Relaxed structures: Pt2Ga3

Films of Pt2Ga3 with (0001) faces were cut to different thicknesses. Each has the bulk's composition, and bare surfaces. The in-plane lattice was held at the bulk's, and all atoms relaxed.

The (0001) surface of Pt2Ga3 (P-3m1), 5.2 Å film, relaxed in PBEsol (GPAW):
5
Lattice="4.2505 0 0 -2.1253 3.681 0 0 0 16.7286" pbc="T T F"
Ga 0 2.454 6.62
Pt 2.125 1.227 7.386
Ga 0 0 8.364
Pt 0 2.454 9.342
Ga 2.125 1.227 10.109

The (0001) surface of Pt2Ga3 (P-3m1), 10.4 Å film, relaxed in PBEsol (GPAW):
10
Lattice="4.2505 0 0 -2.1253 3.681 0 0 0 21.952" pbc="T T F"
Ga 0 2.454 6.579
Pt 2.125 1.227 7.441
Ga 0 0 8.258
Pt 0 2.454 9.275
Ga 2.125 1.227 10.159
Ga 0 2.454 11.793
Pt 2.125 1.227 12.677
Ga 0 0 13.694
Pt 0 2.454 14.511
Ga 2.125 1.227 15.373

The (0001) surface of Pt2Ga3 (P-3m1), 15.7 Å film, relaxed in PBEsol (GPAW):
15
Lattice="4.2505 0 0 -2.1253 3.681 0 0 0 27.1755" pbc="T T F"
Ga 0 2.454 6.55
Pt 2.125 1.227 7.415
Ga 0 0 8.27
Pt 0 2.454 9.243
Ga 2.125 1.227 10.185
Ga 0 2.454 11.739
Pt 2.125 1.227 12.735
Ga 0 0 13.588
Pt 0 2.454 14.44
Ga 2.125 1.227 15.436
Ga 0 2.454 16.99
Pt 2.125 1.227 17.932
Ga 0 0 18.905
Pt 0 2.454 19.76
Ga 2.125 1.227 20.625

The (0001) surface of Pt2Ga3 (P-3m1), 20.9 Å film, relaxed in PBEsol (GPAW):
20
Lattice="4.2505 0 0 -2.1253 3.681 0 0 0 32.3989" pbc="T T F"
Ga 0 2.454 6.547
Pt 2.125 1.227 7.416
Ga 0 0 8.261
Pt 0 2.454 9.244
Ga 2.125 1.227 10.179
Ga 0 2.454 11.737
Pt 2.125 1.227 12.722
Ga 0 0 13.59
Pt 0 2.454 14.429
Ga 2.125 1.227 15.453
Ga 0 2.454 16.945
Pt 2.125 1.227 17.97
Ga 0 0 18.809
Pt 0 2.454 19.676
Ga 2.125 1.227 20.662
Ga 0 2.454 22.22
Pt 2.125 1.227 23.155
Ga 0 0 24.138
Pt 0 2.454 24.983
Ga 2.125 1.227 25.852
